Relaxed structures: Ba2GaAsO

One point defect at a time was put into Ba2GaAsO: Ga vacancy; As vacancy; Ga interstitial. The perfect cell has 30 atoms. Its lattice was held, and the atoms relaxed.

Ba2GaAsO (P-1), relaxed in r2SCAN:
{"group": "P-1", "cell": {"a": 4.421, "b": 6.619, "c": 9.831, "alpha": 74.79, "beta": 90.0, "gamma": 90.0}, "sites": [["As", "2i", 0.2499, 0.8197, 0.7845], ["Ba", "2i", 0.2498, 0.8232, 0.402], ["Ba", "2i", 0.2501, 0.2898, 0.9283], ["Ga", "2i", 0.25, 0.3477, 0.3179], ["O", "2i", 0.2498, 0.6323, 0.2105]]}

Ba2GaAsO (P-1), relaxed in PBEsol:
{"group": "P-1", "cell": {"a": 4.371, "b": 6.534, "c": 9.723, "alpha": 74.34, "beta": 90.0, "gamma": 90.0}, "sites": [["As", "2i", 0.2498, 0.1827, 0.2165], ["Ba", "2i", 0.2498, 0.1755, 0.5973], ["Ba", "2i", 0.25, 0.7122, 0.0708], ["Ga", "2i", 0.2502, 0.6519, 0.6818], ["O", "2i", 0.2499, 0.3595, 0.7907]]}

A neutral Ga vacancy in Ba2GaAsO (P-1), 30-atom cell, relaxed in r2SCAN:
29
Lattice="6.618 -4.4209 0.0872 -3.9133 0 -9.5393 6.618 8.8419 0.0872" pbc="T T T"
Ba -2.074 1.107 -8.903
Ba 4.588 1.045 -8.82
Ba 4.431 5.573 -8.736
O 3.566 -1.106 -8.186
O 4.541 3.287 -7.465
O 4.517 7.751 -7.4
As 7.545 1.222 -7.227
As 7.405 5.499 -7.222
As 0.704 1.108 -7.145
Ga -0.484 -1.096 -6.485
Ga 6.161 3.312 -6.45
Ba 2.84 -1.123 -5.906
Ba 2.749 3.292 -5.735
Ba 9.427 3.368 -5.509
Ba -0.05 1.047 -3.726
Ba 6.584 1.112 -3.704
Ba 6.563 5.536 -3.681
Ga 3.316 0.975 -2.982
Ga 3.241 5.501 -2.995
Ga 9.835 5.666 -2.789
As 1.915 3.269 -2.231
As 1.776 -1.093 -1.987
As 8.397 3.313 -1.951
O 4.761 5.509 -1.85
O 4.786 -3.239 -1.811
O 4.847 1.054 -1.833
Ba 4.966 3.286 -0.576
Ba 11.502 3.33 -0.465
Ba 5.326 -1.085 -0.312

A neutral Ga vacancy in Ba2GaAsO (P-1), 30-atom cell, relaxed in PBEsol:
29
Lattice="6.5339 -4.3708 0.059 -3.8248 0 -9.3972 6.5339 8.7417 0.059" pbc="T T T"
Ba -2.015 1.099 -8.779
Ba 4.559 1.032 -8.721
Ba 4.41 5.504 -8.65
O 3.529 -1.095 -8.091
O 4.474 3.251 -7.399
O 4.454 7.663 -7.341
As 7.468 1.187 -7.151
As 7.344 5.441 -7.158
As 0.729 1.109 -7.054
Ga -0.447 -1.084 -6.4
Ga 6.103 3.271 -6.379
Ba 2.827 -1.11 -5.822
Ba 2.73 3.257 -5.665
Ba 9.322 3.326 -5.481
Ba -0.034 1.042 -3.682
Ba 6.521 1.095 -3.684
Ba 6.498 5.474 -3.668
Ga 3.269 0.985 -2.96
Ga 3.209 5.444 -2.972
Ga 9.705 5.576 -2.793
As 1.903 3.235 -2.186
As 1.763 -1.078 -1.978
As 8.314 3.277 -1.967
O 4.765 -3.213 -1.802
O 4.83 1.047 -1.827
O 4.754 5.451 -1.837
Ba 4.925 3.252 -0.583
Ba 11.378 3.289 -0.494
Ba 5.25 -1.072 -0.333

A neutral As vacancy in Ba2GaAsO (P-1), 30-atom cell, spin-polarized, relaxed in r2SCAN:
29
Lattice="6.618 -4.4209 0.0872 -3.9133 0 -9.5393 6.618 8.8419 0.0872" pbc="T T T"
Ba -2.2 1.165 -8.801
Ba 4.377 1.093 -8.742
Ba 4.4 5.479 -8.716
O 4.629 7.732 -7.511
O 4.58 -1.094 -7.412
As 0.945 1.108 -7.448
As 7.555 1.095 -7.363
O 4.597 3.312 -7.431
As 7.574 5.529 -7.363
Ga -0.401 -1.098 -6.519
Ga 6.194 -1.095 -6.393
Ga 6.2 3.298 -6.392
Ba 2.824 -1.098 -5.589
Ba 2.8 3.312 -5.619
Ba 9.453 3.307 -5.579
Ba -0.106 1.139 -3.842
Ba 6.544 5.485 -3.774
Ba 6.505 1.112 -3.716
Ga 3.157 5.53 -2.98
Ga 3.072 1.104 -2.87
Ga 9.718 5.536 -2.796
As 1.795 3.349 -2.026
As 8.408 3.296 -1.958
O 4.794 5.555 -1.969
O 4.786 -3.341 -1.935
O 4.741 1.09 -1.911
Ba 4.848 -1.116 -0.628
Ba 4.88 3.326 -0.643
Ba 11.373 3.307 -0.517

A neutral As vacancy in Ba2GaAsO (P-1), 30-atom cell, spin-polarized, relaxed in PBEsol:
29
Lattice="6.5339 -4.3708 0.059 -3.8248 0 -9.3972 6.5339 8.7417 0.059" pbc="T T T"
Ba -2.133 1.146 -8.678
Ba 4.354 1.082 -8.655
Ba 4.36 5.421 -8.61
As 0.949 1.098 -7.354
O 4.518 3.266 -7.361
O 4.54 7.65 -7.429
O 4.51 -1.079 -7.344
As 7.475 1.086 -7.282
As 7.477 5.466 -7.282
Ga -0.374 -1.081 -6.429
Ga 6.152 -1.082 -6.337
Ga 6.145 3.264 -6.328
Ba 2.778 3.265 -5.55
Ba 2.794 -1.09 -5.542
Ba 9.336 3.268 -5.535
Ba -0.076 1.136 -3.812
Ba 6.482 5.43 -3.766
Ba 6.457 1.09 -3.705
Ga 3.132 5.469 -2.957
Ga 3.051 1.05 -2.842
Ga 9.613 5.503 -2.803
As 1.786 3.284 -2.01
As 8.319 3.287 -1.973
O 4.779 -3.306 -1.924
O 4.737 1.074 -1.899
O 4.785 5.5 -1.949
Ba 4.832 3.289 -0.652
Ba 4.859 -1.107 -0.627
Ba 11.228 3.276 -0.545

A neutral Ga interstitial in Ba2GaAsO (P-1), 30-atom cell, relaxed in r2SCAN:
31
Lattice="6.618 -4.4209 0.0872 -3.9133 0 -9.5393 6.618 8.8419 0.0872" pbc="T T T"
Ba -1.861 1.146 -9.183
Ba 4.731 1.163 -8.977
Ba 4.579 5.646 -8.924
O 4.735 -1.087 -7.701
O 4.675 3.389 -7.692
O 4.647 7.851 -7.589
As 1.057 1.141 -7.429
As 7.662 1.208 -7.387
As 7.558 5.585 -7.394
Ga 6.213 3.421 -6.553
Ga 6.236 -1.092 -6.533
Ga -0.463 -1.027 -6.525
Ba 2.873 -1.154 -5.965
Ba 2.867 3.431 -5.914
Ba 9.46 3.42 -5.658
Ba 6.348 1.2 -3.982
Ba -0.234 1.244 -3.848
Ba 6.259 5.452 -3.777
Ga 3.366 -0.036 -3.042
Ga 3.426 2.486 -2.977
Ga 3.011 5.583 -3.013
Ga 9.671 5.653 -2.971
As 1.401 -1.204 -2.119
As 8.252 3.386 -2.117
As 8.011 -0.844 -2.032
O 4.528 -3.241 -1.845
O 4.436 5.574 -1.737
O 4.056 1.189 -1.524
Ba 11.488 3.402 -0.564
Ba 5.055 -1.095 -0.53
Ba 5.192 3.419 -0.512

A neutral Ga interstitial in Ba2GaAsO (P-1), 30-atom cell, relaxed in PBEsol:
31
Lattice="6.5339 -4.3708 0.059 -3.8248 0 -9.3972 6.5339 8.7417 0.059" pbc="T T T"
Ba -1.78 1.134 -9.074
Ba 4.732 1.145 -8.906
Ba 4.574 5.587 -8.845
O 4.647 -1.073 -7.642
O 4.579 3.346 -7.642
O 4.566 7.765 -7.524
As 1.042 1.123 -7.306
As 7.57 1.198 -7.295
As 7.466 5.52 -7.306
Ga 6.162 -1.071 -6.467
Ga 6.133 3.377 -6.49
Ga -0.442 -1.017 -6.428
Ba 2.849 -1.139 -5.896
Ba 2.84 3.387 -5.848
Ba 9.36 3.382 -5.62
Ba 6.289 1.189 -3.959
Ba -0.233 1.235 -3.8
Ba 6.185 5.38 -3.756
Ga 3.375 -0.044 -3.026
Ga 3.442 2.481 -2.957
Ga 2.989 5.501 -2.995
Ga 9.55 5.605 -2.977
As 1.377 -1.18 -2.121
As 7.913 -0.845 -2.059
As 8.177 3.349 -2.146
O 4.501 -3.197 -1.81
O 4.415 5.495 -1.697
O 4.073 1.182 -1.484
Ba 11.372 3.361 -0.595
Ba 5.033 -1.078 -0.523
Ba 5.19 3.37 -0.501
